Crystal record: BaSr2RuSb2O6 (P3m1)

BaSr2RuSb2O6 was built from Ba3FeSb2O6 (P-3m1) by replacing Fe by Ru, then replacing 66.7% of the Ba by Sr in an ordered pattern.

The geometry is from r2SCAN (VASP, 520 eV cutoff) under symmetry constraints. Single-point runs followed with the hybrid HSE06 (VASP). Values from PBEsol (VASP) follow a separate relaxation.

Computing times, on virtual CPUs of a shared AMD EPYC server
Method | k-points | One run
r2SCAN (VASP) | 7×7×5 | not given
r2SCAN (GPAW) | 7×7×5 | 11 min on 8 CPUs
PBEsol (VASP) | 7×7×5 | not given
OFR2 (VASP) | 7×7×5 | not given
HSE06 (VASP) | 8×8×6 | not given
PBEsol+DMFT (w2dynamics) | 8×8×6 | not given
One run is the wall time to compute the 12-atom cell from scratch, at fixed geometry with those k-points, plus any analysis of its bands, orbitals and charges, which differs between methods. HSE06 (VASP) takes its exact exchange from every second k-point along each axis. DMFT's k-points and times are for primitive cells, which can have fewer atoms, and one run covers its bands and all the iterations of its loop.

A machine-learned potential finds that this structure, once disturbed, distorts and gains at least 11 meV per atom. HSE06 tends to make a metal's bands too wide and its moments too large, so a GGA is often nearer to measurement. The density of states is a broadened average over interpolated bands, and can be 20% or more from the value at the Fermi level itself. The k-mesh alone can make changes of about 3% in the density of states, so its trend here is hardly resolved.

Method | Formation energy (eV/atom) | Volume per atom (Å³) | Density of states within 0.4 eV of E_F (states/eV per atom)
r2SCAN | −1.896 | 15.97 | 0.30
HSE06 | n/a | n/a | 0.22
PBEsol | −1.776 | 15.56 | 0.36

It has no band gap in r2SCAN, and the states at the Fermi level are mainly Ru d and O p. It has none in HSE06 either. Dynamical mean-field theory (PBEsol+DMFT in w2dynamics; U = 4.8 eV and J = 0.62 eV on Ru d; a static U of 8 eV on O p and 2 eV on Sb p) describes the paramagnet at 600 K. Such results depend on U and J, and some true Mott insulators stay metals. The paramagnet is a Fermi liquid. It has a mass enhancement of 1.0 and no large unscreened d moment.

At 0 K, the machine-learned potential MACE-MPA-0 finds it unstable, with imaginary vibration at the zone centre (down to 152i cm⁻¹).

data_BaSr2RuSb2O6
_symmetry_space_group_name_H-M 'P3m1'
_symmetry_Int_Tables_number 156
_cell_length_a 5.709
_cell_length_b 5.709
_cell_length_c 6.788
_cell_angle_alpha 90
_cell_angle_beta 90
_cell_angle_gamma 120
loop_
_atom_site_label
_atom_site_fract_x
_atom_site_fract_y
_atom_site_fract_z
O1 0.171 0.3421 0.6862
O2 0.3354 0.1677 0.3067
Ru1 0 0 0.4999
Sb1 0.3333 0.6667 0.8745
Sb2 0.6667 0.3333 0.1312
Sr1 0 0 0.0001
Sr2 0.3333 0.6667 0.3782
Ba1 0.6667 0.3333 0.6372